Relaxed structures: GaAs

In GaAs, one Ga atom in 16 was replaced by Na or Ta. All runs used one cell of 32 atoms, in which the atoms and the lattice relaxed.

Na substituting for Ga in GaAs (F-43m), 1 in 16, spin-polarized, relaxed in r2SCAN:
{"group": "I-43m", "cell": {"a": 11.406}, "sites": [["As", "8c", 0.1358, 0.1358, 0.1358], ["As", "24g", 0.123, 0.123, 0.6261], ["Ga", "6b", 0, 0, 0.5], ["Ga", "24g", 0.002, 0.252, 0.252], ["Na", "2a", 0, 0, 0]]}

Na substituting for Ga in GaAs (F-43m), 1 in 16, spin-polarized, relaxed in PBEsol:
{"group": "I-43m", "cell": {"a": 11.389}, "sites": [["As", "8c", 0.1357, 0.1357, 0.1357], ["As", "24g", 0.1229, 0.1229, 0.6262], ["Ga", "6b", 0, 0, 0.5], ["Ga", "24g", 0.002, 0.2522, 0.2522], ["Na", "2a", 0, 0, 0]]}

Ta substituting for Ga in GaAs (F-43m), 1 in 16, spin-polarized, relaxed in r2SCAN:
{"group": "I-43m", "cell": {"a": 11.374}, "sites": [["As", "8c", 0.128, 0.128, 0.128], ["As", "24g", 0.1242, 0.1242, 0.6252], ["Ga", "6b", 0, 0, 0.5], ["Ga", "24g", 0.0002, 0.2517, 0.2517], ["Ta", "2a", 0, 0, 0]]}

Ta substituting for Ga in GaAs (F-43m), 1 in 16, spin-polarized, relaxed in PBEsol:
{"group": "I-43m", "cell": {"a": 11.361}, "sites": [["As", "8c", 0.1269, 0.1269, 0.1269], ["As", "24g", 0.1244, 0.1244, 0.625], ["Ga", "6b", 0, 0, 0.5], ["Ga", "24g", 0.0003, 0.2516, 0.7484], ["Ta", "2a", 0, 0, 0]]}
